Computed properties of MoIrCo (P3m1)

MoIrCo was modelled from RuIrCo (P3m1; itself made from Ir by substitution) by replacing Ru by Mo.

VASP relaxed the cell in PBEsol, with PBE PAW potentials (Co, Mo_sv, Ir), a 500 eV cutoff, Gaussian smearing of 0.1 eV. That geometry also served for r2SCAN (VASP). A copy was also relaxed with the machine-learned potential SevenNet-0.

Computing times, on virtual CPUs of a shared server
Method | k-points | One run
PBEsol (VASP) | 15×15×3 | 4 min on 2 CPUs
r2SCAN (VASP) | 15×15×3 | 7.1 min on 6 CPUs
SevenNet-0 | n/a | under 1 s on 1 CPU
One run is the wall time to compute the 6-atom cell from scratch, at fixed geometry with those k-points, plus any analysis of its bands, orbitals and charges, which differs between methods.

The density of states is a broadened average over interpolated bands, and can be 20% or more from the value at the Fermi level itself. Bulk MoIrCo was computed with one antiparallel order, which can lower its symmetry. At its relaxed geometry under PBEsol, the parallel order ends within 15 meV per magnetic atom, so the true order is left open.

The crystal is trigonal, P3m1 (No. 156), with a = 2.678 Å, c = 6.433 Å. Its sites are Co 1a (0, 0, 0.998); Mo 1b (1/3, 2/3, 0.675); Ir 1c (2/3, 1/3, 0.327).

At 0 K, SevenNet-0 finds no imaginary vibration at the zone centre. In PBEsol it is unstable against its elements.

Property | PBEsol | SevenNet-0 | r2SCAN
Formation energy (eV/atom) | 0.057 | 0.008 | n/a
Volume per atom (Å³) | 13.32 | 13.79 | n/a
Bulk modulus (GPa) | n/a | 280 | n/a
Density of states within 0.4 eV of E_F (states/eV per atom) | 1.08 | n/a | 0.92

It has no band gap in PBEsol, and the states at the Fermi level are mainly Co d, Ir d and Mo d.